Relaxed structures: TmCuGe

A uniaxial stress strained TmCuGe along [11-20]. Positive strain is tensile. The atoms and the rest of the lattice relaxed, so that the only stress is the imposed one.

TmCuGe (P63mc), -2.4% uniaxial strain along [11-20], spin-polarized, relaxed in PBEsol:
{"group": "Cmc2_1", "cell": {"a": 4.084, "b": 7.272, "c": 7.373}, "sites": [["Cu", "4a", 0, 0.3357, 0.2615], ["Ge", "4a", 0, 0.3335, 0.7397], ["Tm", "4a", 0, 0.0015, 0.4993]]}

TmCuGe (P63mc), -1.2% uniaxial strain along [11-20], spin-polarized, relaxed in PBEsol:
{"group": "Cmc2_1", "cell": {"a": 4.134, "b": 7.26, "c": 7.302}, "sites": [["Cu", "4a", 0, 0.3345, 0.2633], ["Ge", "4a", 0, 0.3334, 0.7381], ["Tm", "4a", 0, 0.0009, 0.4991]]}

TmCuGe (P63mc), +1.2% uniaxial strain along [11-20], spin-polarized, relaxed in PBEsol:
{"group": "Cmc2_1", "cell": {"a": 4.234, "b": 7.243, "c": 7.164}, "sites": [["Cu", "4a", 0, 0.3325, 0.7678], ["Ge", "4a", 0, 0.3334, 0.2341], ["Tm", "4a", 0, 0.0009, 0.4986]]}

TmCuGe (P63mc), +2.4% uniaxial strain along [11-20], spin-polarized, relaxed in PBEsol:
{"group": "Cmc2_1", "cell": {"a": 4.285, "b": 7.24, "c": 7.094}, "sites": [["Cu", "4a", 0, 0.3318, 0.7703], ["Ge", "4a", 0, 0.3335, 0.2319], ["Tm", "4a", 0, 0.002, 0.4983]]}

TmCuGe (P63mc), +2.4% uniaxial strain along [11-20], other dimensions held, spin-polarized, relaxed in PBEsol:
{"group": "Cmc2_1", "cell": {"a": 4.285, "b": 7.247, "c": 7.238}, "sites": [["Cu", "4a", 0, 0.3317, 0.7658], ["Ge", "4a", 0, 0.3334, 0.2358], ["Tm", "4a", 0, 0.0016, 0.4989]]}
